Relaxed structures: IrSn2

Films of IrSn2 with (311) faces were cut to different thicknesses. Each has the bulk's composition, and bare surfaces. The in-plane lattice was held at the bulk's, and all atoms relaxed.

IrSn2 (Fm-3m), relaxed in r2SCAN+SOC:
{"group": "Fm-3m", "cell": {"a": 6.365}, "sites": [["Ir", "4a", 0, 0, 0], ["Sn", "8c", 0.25, 0.25, 0.25]]}

The (311) surface of IrSn2 (Fm-3m), 3.8 Å film, relaxed in r2SCAN:
6
Lattice="4.5031 0 0 -2.2516 7.4676 0 0 0 15.8709" pbc="T T F"
Sn 0 5.945 6.303
Sn 0 1.621 7.023
Ir 2.252 0.643 7.773
Ir 0 4.109 8.098
Sn 2.252 3.131 8.848
Sn 0 6.275 9.568

The (311) surface of IrSn2 (Fm-3m), 3.8 Å film, relaxed in PBEsol:
6
Lattice="4.4886 0 0 -2.2443 7.4435 0 0 0 15.8709" pbc="T T F"
Sn 0 5.93 6.313
Sn 0 1.62 7.011
Ir 2.244 0.648 7.773
Ir 0 4.089 8.098
Sn 2.244 3.117 8.86
Sn 0 6.251 9.558

The (311) surface of IrSn2 (Fm-3m), 3.8 Å film, relaxed in r2SCAN+SOC:
6
Lattice="4.501 0 0 -2.2505 7.4641 0 0 0 15.8709" pbc="T T F"
Sn 0 5.946 6.302
Sn 0 1.618 7.022
Ir 2.251 0.644 7.776
Ir 0 4.106 8.095
Sn 2.251 3.132 8.849
Sn 0 6.268 9.569

The (311) surface of IrSn2 (Fm-3m), 5.7 Å film, relaxed in r2SCAN:
9
Lattice="4.5031 0 0 -2.2516 7.4676 0 0 0 17.7848" pbc="T T F"
Sn 0 6.597 6.603
Ir 0 4.002 7.185
Sn 0 1.279 7.405
Sn 2.252 3.406 8.337
Ir 2.252 0.679 8.892
Sn 0 5.419 9.448
Sn 0 0.079 10.38
Ir 2.252 4.824 10.6
Sn 2.252 2.228 11.181

The (311) surface of IrSn2 (Fm-3m), 5.7 Å film, relaxed in PBEsol:
9
Lattice="4.4886 0 0 -2.2443 7.4435 0 0 0 17.7848" pbc="T T F"
Sn 0 6.575 6.616
Ir 0 3.997 7.187
Sn 0 1.284 7.412
Sn 2.244 3.397 8.33
Ir 2.244 0.677 8.892
Sn 0 5.4 9.454
Sn 0 0.069 10.373
Ir 2.244 4.8 10.597
Sn 2.244 2.221 11.169

The (311) surface of IrSn2 (Fm-3m), 5.7 Å film, relaxed in r2SCAN+SOC:
9
Lattice="4.501 0 0 -2.2505 7.4641 0 0 0 17.7848" pbc="T T F"
Sn 0 6.595 6.6
Ir 0 4.001 7.181
Sn 0 1.282 7.406
Sn 2.251 3.406 8.336
Ir 2.251 0.679 8.892
Sn 0 5.415 9.449
Sn 0 0.075 10.379
Ir 2.251 4.82 10.604
Sn 2.251 2.226 11.184

The (311) surface of IrSn2 (Fm-3m), 7.7 Å film, relaxed in r2SCAN:
12
Lattice="4.5031 0 0 -2.2516 7.4676 0 0 0 19.6988" pbc="T T F"
Sn 0 6.484 6.543
Sn 0 1.223 7.249
Ir 0 3.936 7.284
Sn 2.252 3.341 8.458
Ir 2.252 0.597 8.831
Sn 0 5.379 9.487
Sn 0 0.052 10.212
Ir 2.252 4.834 10.868
Sn 2.252 2.09 11.241
Ir 0 1.495 12.415
Sn 0 4.208 12.45
Sn 2.252 6.415 13.156

The (311) surface of IrSn2 (Fm-3m), 7.7 Å film, relaxed in PBEsol:
12
Lattice="4.4886 0 0 -2.2443 7.4435 0 0 0 19.6988" pbc="T T F"
Sn 0 6.478 6.556
Sn 0 1.251 7.246
Ir 0 3.954 7.289
Sn 2.244 3.342 8.455
Ir 2.244 0.607 8.82
Sn 0 5.37 9.502
Sn 0 0.043 10.196
Ir 2.244 4.807 10.879
Sn 2.244 2.072 11.244
Ir 0 1.46 12.409
Sn 0 4.162 12.453
Sn 2.244 6.378 13.143

The (311) surface of IrSn2 (Fm-3m), 7.7 Å film, relaxed in r2SCAN+SOC:
12
Lattice="4.501 0 0 -2.2505 7.4641 0 0 0 19.6988" pbc="T T F"
Sn 0 6.505 6.552
Sn 0 1.247 7.25
Ir 0 3.953 7.266
Sn 2.251 3.349 8.448
Ir 2.251 0.608 8.836
Sn 0 5.381 9.485
Sn 0 0.048 10.214
Ir 2.251 4.821 10.863
Sn 2.251 2.08 11.251
Ir 0 1.475 12.433
Sn 0 4.182 12.449
Sn 2.251 6.388 13.147

The (311) surface of IrSn2 (Fm-3m), 9.6 Å film, relaxed in r2SCAN:
15
Lattice="4.5031 0 0 -2.2516 7.4676 0 0 0 21.6127" pbc="T T F"
Sn 0 6.55 6.521
Ir 0 3.962 7.243
Sn 0 1.221 7.307
Sn 2.252 3.313 8.41
Ir 2.252 0.62 8.899
Sn 0 5.423 9.407
Sn 0 0.018 10.306
Ir 2.252 4.752 10.806
Sn 2.252 2.019 11.306
Sn 0 4.081 12.206
Ir 0 1.417 12.714
Sn 2.252 6.191 13.203
Sn 2.252 0.816 14.306
Ir 0 5.542 14.37
Sn 0 2.954 15.092

The (311) surface of IrSn2 (Fm-3m), 9.6 Å film, relaxed in PBEsol:
15
Lattice="4.4886 0 0 -2.2443 7.4435 0 0 0 21.6127" pbc="T T F"
Sn 0 6.541 6.546
Ir 0 3.971 7.245
Sn 0 1.243 7.321
Sn 2.244 3.321 8.411
Ir 2.244 0.632 8.895
Sn 0 5.415 9.419
Sn 0 0.02 10.302
Ir 2.244 4.737 10.806
Sn 2.244 2.01 11.31
Sn 0 4.059 12.194
Ir 0 1.398 12.718
Sn 2.244 6.152 13.201
Sn 2.244 0.787 14.292
Ir 0 5.503 14.367
Sn 0 2.933 15.067

The (311) surface of IrSn2 (Fm-3m), 9.6 Å film, relaxed in r2SCAN+SOC:
15
Lattice="4.501 0 0 -2.2505 7.4641 0 0 0 21.6127" pbc="T T F"
Sn 0 6.549 6.525
Ir 0 3.963 7.233
Sn 0 1.229 7.312
Sn 2.251 3.32 8.405
Ir 2.251 0.617 8.901
Sn 0 5.417 9.408
Sn 0 0.018 10.311
Ir 2.251 4.75 10.806
Sn 2.251 2.018 11.301
Sn 0 4.082 12.205
Ir 0 1.418 12.711
Sn 2.251 6.18 13.208
Sn 2.251 0.807 14.301
Ir 0 5.537 14.38
Sn 0 2.951 15.088
